CaPt3O6 (Cmmm)

The starting structure is that of MgPt3O6 (Cmmm), with Mg replaced by Ca.

Structure relaxed by PBEsol in the program GPAW. Also run on that structure: the hybrid HSE06 (VASP) and LAK (VASP). Relaxed separately: the machine-learned potential MACE-MPA-0.

Computing times, on virtual CPUs of a shared server
Method | k-points | One run
PBEsol (GPAW) | 6×6×11 | 2.6 min on 6 CPUs
LAK (VASP) | 6×6×11 | not given
HSE06 (VASP) | 3×3×6 | not given
MACE-MPA-0 | n/a | under 1 s on 1 CPU
One run is the wall time to compute the 10-atom cell from scratch, at fixed geometry with those k-points, plus any analysis of its bands, orbitals and charges, which differs between methods.

Spin-orbit coupling is left out of the properties listed below, though the crystal holds Pt.

The crystal is orthorhombic, Cmmm (No. 65), with a = 7.198 Å, b = 10.127 Å, c = 3.225 Å. Its sites are O 8p (0.206, 0.1299, 0), 4j (0, 0.3379, 1/2); Ca 2b (0, 1/2, 0); Pt 4f (1/4, 1/4, 1/2), 2a (0, 0, 0). Ca has 8 O at 2.30 to 2.49 Å.

At 0 K, MACE-MPA-0 finds no imaginary vibration in a supercell of 20 atoms.

Property | Method and value
Band gap (eV) | PBEsol gives 0.13, HSE06 gives 1.13, LAK gives 0.35
Formation energy (eV/atom) | PBEsol gives −1.141, MACE-MPA-0 gives −1.221
Volume per atom (Å³) | PBEsol gives 11.75, MACE-MPA-0 gives 12.29
Bulk modulus (GPa) | MACE-MPA-0 gives 167
Harmonic-mean electron mass (m_e) | LAK gives 2.320

The PBEsol gap is so narrow that the bands may be crossed or inverted.